Relaxed structures: V2Mn4GeSi

The Si and V atoms of V2Mn4GeSi were arranged in different patterns on the sites that they share. All patterns used one cell of 16 atoms with 6 of these sites, and the atoms and the lattice relaxed.

V2Mn4GeSi (P4/mmm), P4/mmm order with 100% unlike pairs, spin-polarized, relaxed in r2SCAN (doubtful):
{"group": "P4/mmm", "cell": {"a": 4.014, "c": 5.68}, "sites": [["Ge", "1b", 0, 0, 0.5], ["Mn", "4i", 0, 0.5, 0.2452], ["Si", "1c", 0.5, 0.5, 0], ["V", "1a", 0, 0, 0], ["V", "1d", 0.5, 0.5, 0.5]]}

V2Mn4GeSi (P4/mmm), P4/mmm order with 100% unlike pairs, spin-polarized, relaxed in PBEsol:
{"group": "P4/mmm", "cell": {"a": 3.99, "c": 5.65}, "sites": [["Ge", "1b", 0, 0, 0.5], ["Mn", "4i", 0, 0.5, 0.2456], ["Si", "1c", 0.5, 0.5, 0], ["V", "1a", 0, 0, 0], ["V", "1d", 0.5, 0.5, 0.5]]}

V2Mn4GeSi (P4/mmm), P4/mmm order with 67% unlike pairs, spin-polarized, relaxed in r2SCAN (doubtful):
{"group": "P4/mmm", "cell": {"a": 3.958, "c": 5.896}, "sites": [["Ge", "1b", 0, 0, 0.5], ["Mn", "4i", 0, 0.5, 0.2439], ["Si", "1a", 0, 0, 0], ["V", "1c", 0.5, 0.5, 0], ["V", "1d", 0.5, 0.5, 0.5]]}

V2Mn4GeSi (P4/mmm), P4/mmm order with 67% unlike pairs, spin-polarized, relaxed in PBEsol:
{"group": "P4/mmm", "cell": {"a": 3.937, "c": 5.824}, "sites": [["Ge", "1b", 0, 0, 0.5], ["Mn", "4i", 0, 0.5, 0.2441], ["Si", "1a", 0, 0, 0], ["V", "1c", 0.5, 0.5, 0], ["V", "1d", 0.5, 0.5, 0.5]]}

V2Mn4GeSi (I4mm), spin-polarized, relaxed in PBEsol:
{"group": "I4mm", "cell": {"a": 5.675, "c": 11.237}, "sites": [["Ge", "4b", 0, 0.5, 0.2496], ["Mn", "8c", 0.2471, 0.2471, 0.3763], ["Mn", "8c", 0.2488, 0.2488, 0.1238], ["Si", "2a", 0, 0, 0.2531], ["Si", "2a", 0, 0, 0.996], ["V", "2a", 0, 0, 0.4984], ["V", "2a", 0, 0, 0.7518], ["V", "4b", 0, 0.5, 0.0005]]}

V2Mn4GeSi (P4/mmm), P4/mmm order with 33% unlike pairs, relaxed in r2SCAN:
{"group": "P4/mmm", "cell": {"a": 4.078, "c": 5.502}, "sites": [["Ge", "1b", 0, 0, 0.5], ["Mn", "4i", 0, 0.5, 0.2513], ["Si", "1d", 0.5, 0.5, 0.5], ["V", "1a", 0, 0, 0], ["V", "1c", 0.5, 0.5, 0]]}

V2Mn4GeSi (P4/mmm), P4/mmm order with 33% unlike pairs, relaxed in PBEsol:
{"group": "P4/mmm", "cell": {"a": 4.064, "c": 5.485}, "sites": [["Ge", "1b", 0, 0, 0.5], ["Mn", "4i", 0, 0.5, 0.2514], ["Si", "1d", 0.5, 0.5, 0.5], ["V", "1a", 0, 0, 0], ["V", "1c", 0.5, 0.5, 0]]}
